Relaxed structures: NiZrF6

In NiZrF6, one Ni atom in 4 was replaced by Al, Cr or In. All runs used one cell of 32 atoms, in which the atoms and the lattice relaxed.

NiZrF6 (Fm-3m), spin-polarized, relaxed in PBE:
{"group": "Fm-3m", "cell": {"a": 8.077}, "sites": [["F", "24e", 0, 0, 0.2504], ["Ni", "4b", 0, 0, 0.5], ["Zr", "4a", 0, 0, 0]]}

Al substituting for Ni in NiZrF6 (Fm-3m), 1 in 4, spin-polarized, relaxed in PBE:
{"group": "R-3", "cell": {"a": 11.211, "c": 13.9}, "sites": [["Al", "3b", 0, 0, 0.5], ["F", "18f", 0.0128, 0.7319, 0.7324], ["F", "18f", 0.0169, 0.7848, 0.2381], ["F", "18f", 0.0437, 0.8788, 0.9157], ["F", "18f", 0.0758, 0.1555, 0.4232], ["Ni", "9d", 0, 0.5, 0.5], ["Zr", "3a", 0, 0, 0], ["Zr", "9e", 0, 0.5, 0]]}

Cr substituting for Ni in NiZrF6 (Fm-3m), 1 in 4, spin-polarized, relaxed in PBE:
{"group": "Pm-3m", "cell": {"a": 8.115}, "sites": [["Cr", "1b", 0.5, 0.5, 0.5], ["F", "6e", 0, 0, 0.2497], ["F", "6f", 0.2532, 0.5, 0.5], ["F", "12h", 0, 0.2524, 0.5], ["Ni", "3d", 0, 0, 0.5], ["Zr", "1a", 0, 0, 0], ["Zr", "3c", 0, 0.5, 0.5]]}

In substituting for Ni in NiZrF6 (Fm-3m), 1 in 4, spin-polarized, relaxed in PBE:
{"group": "R-3", "cell": {"a": 11.439, "c": 14.168}, "sites": [["F", "18f", 0.0076, 0.232, 0.2363], ["F", "18f", 0.0189, 0.2801, 0.7384], ["F", "18f", 0.0399, 0.1654, 0.9144], ["F", "18f", 0.0824, 0.9151, 0.4173], ["In", "3a", 0, 0, 0], ["Ni", "9e", 0, 0.5, 0], ["Zr", "3b", 0, 0, 0.5], ["Zr", "9d", 0, 0.5, 0.5]]}
